Relaxed structures: Na3Li3Bi2

In Na3Li3Bi2, one Bi atom in 6 (next to 2 Li and 9 Na) was replaced by Se, Sb or Te. All runs used one cell of 24 atoms, in which the atoms and the lattice relaxed.

Se substituting for Bi (next to 2 Li and 9 Na) in Na3Li3Bi2 (P-6m2), 1 in 6, spin-polarized, relaxed in PBE (GPAW):
{"group": "P-62m", "cell": {"a": 8.828, "c": 9.369}, "sites": [["Bi", "2d", "1/3", "2/3", 0.5], ["Bi", "3f", 0, 0.6713, 0], ["Li", "2e", 0, 0, 0.1544], ["Li", "3f", 0, 0.3355, 0], ["Li", "4h", "1/3", "2/3", 0.1576], ["Na", "3g", 0, 0.3161, 0.5], ["Na", "6i", 0, 0.659, 0.3291], ["Se", "1b", 0, 0, 0.5]]}

Sb substituting for Bi (next to 2 Li and 9 Na) in Na3Li3Bi2 (P-6m2), 1 in 6, relaxed in PBE (GPAW):
{"group": "P-62m", "cell": {"a": 8.945, "c": 9.195}, "sites": [["Bi", "2d", "1/3", "2/3", 0.5], ["Bi", "3f", 0, 0.667, 0], ["Li", "2e", 0, 0, 0.1663], ["Li", "3f", 0, 0.3333, 0], ["Li", "4h", "1/3", "2/3", 0.1628], ["Na", "3g", 0, 0.3307, 0.5], ["Na", "6i", 0, 0.6687, 0.3332], ["Sb", "1b", 0, 0, 0.5]]}

Te substituting for Bi (next to 2 Li and 9 Na) in Na3Li3Bi2 (P-6m2), 1 in 6, relaxed in PBE (GPAW):
{"group": "P-62m", "cell": {"a": 8.933, "c": 9.413}, "sites": [["Bi", "2d", "1/3", "2/3", 0.5], ["Bi", "3f", 0, 0.6714, 0], ["Li", "2e", 0, 0, 0.1513], ["Li", "3f", 0, 0.336, 0], ["Li", "4h", "1/3", "2/3", 0.1575], ["Na", "3g", 0, 0.33, 0.5], ["Na", "6i", 0, 0.6574, 0.3275], ["Te", "1b", 0, 0, 0.5]]}
